Hexagonal Nb6FeAs2 from first principles

The starting structure is a calculated one from the Alexandria database (agm002211843).

Method
The geometry is from r2SCAN (our DFT code, 500 eV cutoff) under symmetry constraints. Single-point runs followed with the hybrid HSE06 (our DFT code). Values from PBEsol (our DFT code) and the machine-learned potential SevenNet-0 follow a separate relaxation.

Computing times, on virtual CPUs of a shared AMD EPYC server
Method | k-points | One run
r2SCAN (our DFT code) | 5×5×9 | 44 s on 1 CPU
r2SCAN (VASP) | 5×5×9 | not given
PBEsol (our DFT code) | 5×5×9 | 31 s on 1 CPU
r2SCAN-L (VASP) | 5×5×9 | not given
r2SCAN+rVV10 (our DFT code) | 5×5×9 | 26 s on 1 CPU
HSE06 (our DFT code) | 5×5×9 | 68 s on 6 CPUs
SevenNet-0 | n/a | under 1 s on 1 CPU
PBEsol+DMFT (w2dynamics) | 10×6×6 | not given
One run is the wall time to compute the 9-atom cell from scratch, at fixed geometry with those k-points, plus any analysis of its bands, orbitals and charges, which differs between methods. DMFT's k-points and times are for primitive cells, which can have fewer atoms, and one run covers its bands and all the iterations of its loop.

The properties listed below are for a state with no moment on Fe. HSE06 tends to make a metal's bands too wide and its moments too large, so a GGA is often nearer to measurement. The density of states is a broadened average over interpolated bands, and can be 20% or more from the value at the Fermi level itself.

Structure
Hexagonal, P-62m (No. 189), with a = 7.077 Å, c = 3.429 Å
Fe 1a (0, 0, 0)
As 2d (1/3, 2/3, 1/2)
Nb 3f (0, 0.5875, 0), 3g (0, 0.2482, 1/2)

Properties
Property | r2SCAN | HSE06 | PBEsol | SevenNet-0
Formation energy (eV/atom) | −0.390 | n/a | −0.426 | −0.369
Volume per atom (Å³) | 16.53 | n/a | 16.15 | 16.65
Bulk modulus (GPa) | n/a | n/a | 205 | 174
Density of states at E_F (states/eV per atom) | 0.69 | 0.55 | 0.75 | n/a
Shear modulus (GPa) | n/a | n/a | 87 | 28
Debye temperature from elasticity (K) | n/a | n/a | 415 | 239
Highest phonon at Γ (cm⁻¹) | n/a | n/a | 275 | 225

It has no band gap in r2SCAN, and the states at the Fermi level are mainly Nb d. It has none in HSE06 either. Dynamical mean-field theory (PBEsol+DMFT in w2dynamics; U = 6.6 eV and J = 0.82 eV on Fe d; U = 3 eV and J = 0.48 eV on Nb d; a static U of 2 eV on As p) describes the paramagnet at 600 K. Such results depend on U and J, and some true Mott insulators stay metals. The paramagnet is a Fermi liquid. It has a mass enhancement of 1.1 and no large unscreened d moment.

Stability
At 0 K, PBEsol finds no imaginary vibration at the zone centre.